Computed properties of Cu5Al11 (P4mm)

The starting structure is that of Ti5Al11 (P4mm), with Ti replaced by Cu.

How was it computed?
r2SCAN: meta-GGA DFT (our DFT code), gave the structure
PBEsol: plane-wave DFT (our DFT code), relaxed for itself
PET-MAD-S 1.6: machine-learned potential, relaxed for itself
HSE06: hybrid DFT (our DFT code), relaxed for itself

Computing times, on virtual CPUs of a shared AMD EPYC server
Method | k-points | One run
r2SCAN (our DFT code) | 8×8×2 | 71 s on 1 CPU
r2SCAN (GPAW) | 8×8×2 | not given
PBEsol (our DFT code) | 8×8×2 | 40 s on 1 CPU
M11-L (VASP) | 8×8×2 | not given
r2SCAN+rVV10 (our DFT code) | 8×8×2 | 52 s on 1 CPU
HSE06 (our DFT code) | 8×8×2 | 69 s on 6 CPUs
PET-MAD-S 1.6 | n/a | under 1 s on 1 CPU
One run is the wall time to compute the 16-atom cell from scratch, at fixed geometry with those k-points, plus any analysis of its bands, orbitals and charges, which differs between methods.

HSE06 tends to make a metal's bands too wide and its moments too large, so a GGA is often nearer to measurement. The density of states is a broadened average over interpolated bands, and can be 20% or more from the value at the Fermi level itself. The k-mesh alone can make changes of about 3% in the density of states, so its trend here is hardly resolved.

Where are the atoms?
The crystal is tetragonal (P4mm). Its primitive cell in POSCAR format:
Cu5Al11
1.0
3.8702 0 0
0 3.8702 0
0 0 15.3444
Al Cu
11 5
Direct
0.5 0 0.0117
0 0.5 0.4964
0.5 0 0.4964
0 0.5 0.0117
0 0.5 0.2386
0.5 0 0.7533
0.5 0 0.2386
0 0.5 0.7533
0 0 0.6242
0 0 0.368
0.5 0.5 0.8826
0.5 0.5 0.3671
0 0 0.8819
0 0 0.1255
0.5 0.5 0.626
0.5 0.5 0.1248

What is known of its stability?
At 0 K, PBEsol finds no imaginary vibration at the zone centre.

What does the calculation predict?
Formation energy (eV/atom): r2SCAN gives −0.066, PBEsol gives −0.071, PET-MAD-S 1.6 gives −0.087, HSE06 gives −0.064
Bulk modulus (GPa): PBEsol gives 104, PET-MAD-S 1.6 gives 103, HSE06 gives 97
Density of states within 0.4 eV of E_F (states/eV per atom): r2SCAN gives 0.33, PBEsol gives 0.34, HSE06 gives 0.28